Relaxed structures: InGa2Al3As6

In InGa2Al3As6, every As atom was replaced by P or Sb. Each began in the structure of InGa2Al3As6, and the atoms and the lattice relaxed within its symmetry.

InGa2Al3As6 (Pmm2), relaxed in r2SCAN (our DFT code):
{"group": "Pmm2", "cell": {"a": 4.06, "b": 12.191, "c": 5.746}, "sites": [["Al", "1a", 0, 0, 0.9985], ["Al", "2h", 0.5, 0.1625, 0.4991], ["As", "1b", 0, 0.5, 0.7814], ["As", "1c", 0.5, 0, 0.2453], ["As", "2g", 0, 0.1642, 0.7446], ["As", "2h", 0.5, 0.3226, 0.2428], ["Ga", "2g", 0, 0.3272, 0.0008], ["In", "1d", 0.5, 0.5, 0.5001]]}

InGa2Al3As6 (Pmm2), relaxed in PBEsol (our DFT code):
{"group": "Pmm2", "cell": {"a": 4.056, "b": 12.173, "c": 5.734}, "sites": [["Al", "1a", 0, 0, 0.9984], ["Al", "2h", 0.5, 0.1626, 0.4993], ["As", "1b", 0, 0.5, 0.7808], ["As", "1c", 0.5, 0, 0.2452], ["As", "2g", 0, 0.1645, 0.7449], ["As", "2h", 0.5, 0.323, 0.2426], ["Ga", "2g", 0, 0.3274, 0.0009], ["In", "1d", 0.5, 0.5, 0.5001]]}

InGa2Al3As6 (Pmm2), relaxed in MS-PBEl (VASP):
{"group": "Pmm2", "cell": {"a": 4.086, "b": 12.268, "c": 5.784}, "sites": [["Al", "1a", 0, 0, 0.9956], ["Al", "2h", 0.5, 0.1622, 0.4974], ["As", "1b", 0, 0.5, 0.7837], ["As", "1c", 0.5, 0, 0.2425], ["As", "2g", 0, 0.164, 0.7427], ["As", "2h", 0.5, 0.3231, 0.2442], ["Ga", "2g", 0, 0.3257, 0.0034], ["In", "1d", 0.5, 0.5, 0.5029]]}

InGa2Al3As6 (Pmm2), relaxed in LDA (CP2K):
{"group": "Pmm2", "cell": {"a": 4.027, "b": 12.087, "c": 5.694}, "sites": [["Al", "1a", 0, 0, 0.9985], ["Al", "2h", 0.5, 0.1626, 0.4993], ["As", "1b", 0, 0.5, 0.7809], ["As", "1c", 0.5, 0, 0.2453], ["As", "2g", 0, 0.1641, 0.7445], ["As", "2h", 0.5, 0.3228, 0.2429], ["Ga", "2g", 0, 0.3273, 0.0009], ["In", "1d", 0.5, 0.5, 0.5001]]}

InGa2Al3P6 (Pmm2), relaxed in PBEsol (our DFT code):
{"group": "Pmm2", "cell": {"a": 3.906, "b": 11.72, "c": 5.531}, "sites": [["Al", "1a", 0, 0, 0.9979], ["Al", "2h", 0.5, 0.1627, 0.4992], ["Ga", "2g", 0, 0.3274, 0.0011], ["In", "1d", 0.5, 0.5, 0.5003], ["P", "1b", 0, 0.5, 0.7826], ["P", "1c", 0.5, 0, 0.245], ["P", "2g", 0, 0.1647, 0.745], ["P", "2h", 0.5, 0.3227, 0.2417]]}

InGa2Al3Sb6 (Pmm2), relaxed in PBEsol (our DFT code):
{"group": "Pmm2", "cell": {"a": 4.387, "b": 13.163, "c": 6.192}, "sites": [["Al", "1a", 0, 0, 0.9986], ["Al", "2h", 0.5, 0.1638, 0.4997], ["Ga", "2g", 0, 0.3289, 0.0008], ["In", "1d", 0.5, 0.5, 0.5], ["Sb", "1b", 0, 0.5, 0.7758], ["Sb", "1c", 0.5, 0, 0.2467], ["Sb", "2g", 0, 0.1657, 0.7467], ["Sb", "2h", 0.5, 0.3251, 0.2423]]}

InGa2Al3Sb6 (Pmm2), relaxed in MS-PBEl (VASP):
{"group": "Pmm2", "cell": {"a": 4.419, "b": 13.27, "c": 6.261}, "sites": [["Al", "1a", 0, 0, 0.0008], ["Al", "2h", 0.5, 0.1644, 0.5], ["Ga", "2g", 0, 0.3285, 0.9989], ["In", "1d", 0.5, 0.5, 0.4996], ["Sb", "1b", 0, 0.5, 0.7746], ["Sb", "1c", 0.5, 0, 0.2489], ["Sb", "2g", 0, 0.1653, 0.7474], ["Sb", "2h", 0.5, 0.3257, 0.2417]]}

InGa2Al3Sb6 (Pmm2), relaxed in LDA (CP2K):
{"group": "Pmm2", "cell": {"a": 4.348, "b": 13.045, "c": 6.137}, "sites": [["Al", "1a", 0, 0, 0.9985], ["Al", "2h", 0.5, 0.1638, 0.4996], ["Ga", "2g", 0, 0.3288, 0.0009], ["In", "1d", 0.5, 0.5, 0.5], ["Sb", "1b", 0, 0.5, 0.7757], ["Sb", "1c", 0.5, 0, 0.2467], ["Sb", "2g", 0, 0.1656, 0.7464], ["Sb", "2h", 0.5, 0.325, 0.2426]]}

InGa2Al3P6 (Pmm2), held on the lattice of InGa2Al3As6, relaxed in r2SCAN (our DFT code):
{"group": "Pmm2", "cell": {"a": 4.06, "b": 12.191, "c": 5.746}, "sites": [["Al", "1a", 0, 0, 0.9975], ["Al", "2h", 0.5, 0.1626, 0.4977], ["Ga", "2g", 0, 0.3272, 0.0014], ["In", "1d", 0.5, 0.5, 0.5028], ["P", "1b", 0, 0.5, 0.7816], ["P", "1c", 0.5, 0, 0.2454], ["P", "2g", 0, 0.1641, 0.7443], ["P", "2h", 0.5, 0.3226, 0.243]]}

InGa2Al3P6 (Pmm2), held on the lattice of InGa2Al3As6, relaxed in PBEsol (our DFT code):
{"group": "Pmm2", "cell": {"a": 4.056, "b": 12.173, "c": 5.734}, "sites": [["Al", "1a", 0, 0, 0.9976], ["Al", "2h", 0.5, 0.1628, 0.4979], ["Ga", "2g", 0, 0.3275, 0.0014], ["In", "1d", 0.5, 0.5, 0.5027], ["P", "1b", 0, 0.5, 0.7808], ["P", "1c", 0.5, 0, 0.2454], ["P", "2g", 0, 0.1644, 0.7447], ["P", "2h", 0.5, 0.3231, 0.2427]]}
